Relaxed structures: CsLaSn2O6

A uniaxial stress strained CsLaSn2O6 along [001]. Positive strain is tensile. Indices refer to the conventional cell of the ordered crystal (P4/mmm). The atoms and the rest of the lattice relaxed, so that the only stress is the imposed one.

CsLaSn2O6 (P4/mmm), unstable to distortion according to a learned potential, relaxed in PBEsol (VASP):
{"group": "P4/mmm", "cell": {"a": 4.109, "c": 8.219}, "sites": [["Cs", "1d", 0.5, 0.5, 0.5], ["La", "1c", 0.5, 0.5, 0], ["O", "1a", 0, 0, 0], ["O", "1b", 0, 0, 0.5], ["O", "4i", 0, 0.5, 0.21], ["Sn", "2g", 0, 0, 0.2506]]}

CsLaSn2O6 (P4/mmm), -0.5% uniaxial strain along [001], relaxed in r2SCAN (VASP):
{"group": "P4/mmm", "cell": {"a": 4.128, "c": 8.181}, "sites": [["Cs", "1d", 0.5, 0.5, 0.5], ["La", "1c", 0.5, 0.5, 0], ["O", "1a", 0, 0, 0], ["O", "1b", 0, 0, 0.5], ["O", "4i", 0, 0.5, 0.2124], ["Sn", "2g", 0, 0, 0.2504]]}

CsLaSn2O6 (P4/mmm), -0.5% uniaxial strain along [001], relaxed in PBEsol (VASP):
{"group": "P4/mmm", "cell": {"a": 4.114, "c": 8.178}, "sites": [["Cs", "1d", 0.5, 0.5, 0.5], ["La", "1c", 0.5, 0.5, 0], ["O", "1a", 0, 0, 0], ["O", "1b", 0, 0, 0.5], ["O", "4i", 0, 0.5, 0.2102], ["Sn", "2g", 0, 0, 0.2506]]}

CsLaSn2O6 (P4/mmm), -1% uniaxial strain along [001], relaxed in r2SCAN (VASP):
{"group": "P4/mmm", "cell": {"a": 4.134, "c": 8.14}, "sites": [["Cs", "1d", 0.5, 0.5, 0.5], ["La", "1c", 0.5, 0.5, 0], ["O", "1a", 0, 0, 0], ["O", "1b", 0, 0, 0.5], ["O", "4i", 0, 0.5, 0.2125], ["Sn", "2g", 0, 0, 0.2504]]}

CsLaSn2O6 (P4/mmm), -1% uniaxial strain along [001], relaxed in PBEsol (VASP):
{"group": "P4/mmm", "cell": {"a": 4.119, "c": 8.137}, "sites": [["Cs", "1d", 0.5, 0.5, 0.5], ["La", "1c", 0.5, 0.5, 0], ["O", "1a", 0, 0, 0], ["O", "1b", 0, 0, 0.5], ["O", "4i", 0, 0.5, 0.2103], ["Sn", "2g", 0, 0, 0.2505]]}

CsLaSn2O6 (P4/mmm), -1.5% uniaxial strain along [001], relaxed in r2SCAN (VASP):
{"group": "P4/mmm", "cell": {"a": 4.139, "c": 8.099}, "sites": [["Cs", "1d", 0.5, 0.5, 0.5], ["La", "1c", 0.5, 0.5, 0], ["O", "1a", 0, 0, 0], ["O", "1b", 0, 0, 0.5], ["O", "4i", 0, 0.5, 0.2126], ["Sn", "2g", 0, 0, 0.2503]]}

CsLaSn2O6 (P4/mmm), -1.5% uniaxial strain along [001], relaxed in PBEsol (VASP):
{"group": "P4/mmm", "cell": {"a": 4.124, "c": 8.096}, "sites": [["Cs", "1d", 0.5, 0.5, 0.5], ["La", "1c", 0.5, 0.5, 0], ["O", "1a", 0, 0, 0], ["O", "1b", 0, 0, 0.5], ["O", "4i", 0, 0.5, 0.2105], ["Sn", "2g", 0, 0, 0.2504]]}

CsLaSn2O6 (P4/mmm), -1.5% uniaxial strain along [001], other dimensions held, relaxed in r2SCAN (VASP):
{"group": "P4/mmm", "cell": {"a": 4.123, "c": 8.099}, "sites": [["Cs", "1d", 0.5, 0.5, 0.5], ["La", "1c", 0.5, 0.5, 0], ["O", "1a", 0, 0, 0], ["O", "1b", 0, 0, 0.5], ["O", "4i", 0, 0.5, 0.2128], ["Sn", "2g", 0, 0, 0.2505]]}

CsLaSn2O6 (P4/mmm), -1.5% uniaxial strain along [001], other dimensions held, relaxed in PBEsol (VASP):
{"group": "P4/mmm", "cell": {"a": 4.109, "c": 8.096}, "sites": [["Cs", "1d", 0.5, 0.5, 0.5], ["La", "1c", 0.5, 0.5, 0], ["O", "1a", 0, 0, 0], ["O", "1b", 0, 0, 0.5], ["O", "4i", 0, 0.5, 0.2107], ["Sn", "2g", 0, 0, 0.2507]]}
